Mo2Ni2Ge3Si (Pm)

Mo2Ni2Ge3Si was modelled from Ru2Ni2Ge3Si (Pm; itself made from NiGe by substitution) by replacing Ru by Mo.

We optimised the atoms and lattice with plane-wave r2SCAN in VASP, keeping the symmetry. We then ran LDA (GPAW) on the result. For comparison we relaxed it with PBEsol (VASP).

Computing times, on virtual CPUs of a shared Intel Xeon server
Method | k-points | One run
r2SCAN (VASP) | 7×13×6 | not given
r2SCAN (GPAW) | 7×13×6 | 7.9 min on 8 CPUs
PBEsol (VASP) | 7×13×6 | not given
LDA (GPAW) | 7×13×6 | 4 min on 6 CPUs
TPSS (VASP) | 7×13×6 | not given
One run is the wall time to compute the 8-atom cell from scratch, at fixed geometry with those k-points, plus any analysis of its bands, orbitals and charges, which differs between methods.

The properties listed below are for a state with no moment on Ni. The density of states is a broadened average over interpolated bands, and can be 20% or more from the value at the Fermi level itself.

Property | Method and value
Formation energy (eV/atom) | r2SCAN gives −0.097, PBEsol gives −0.181
Volume per atom (Å³) | r2SCAN gives 14.69, PBEsol gives 14.46
Density of states at E_F (states/eV per atom) | r2SCAN gives 0.57, PBEsol gives 0.61, LDA gives 0.63

It has no band gap in r2SCAN, and the states at the Fermi level are mainly Mo d and Ni d. The machine-learned potential PET-OMat-S has no result, as it relaxes the crystal to another structure.

{"space_group": "Pm (No. 6)", "abc_angstrom": [5.505, 3.284, 6.499], "angles": [90, 90.64, 90], "sites": [["Si", "1b", 0.8362, 0.5, 0.4222], ["Ni", "1a", 0.0068, 0, 0.2211], ["Ni", "1b", 0.9846, 0.5, 0.7829], ["Ge", "1a", 0.6984, 0, 0.9458], ["Ge", "1b", 0.3006, 0.5, 0.055], ["Ge", "1a", 0.1615, 0, 0.5751], ["Mo", "1a", 0.5106, 0, 0.3231], ["Mo", "1b", 0.5012, 0.5, 0.6748]]}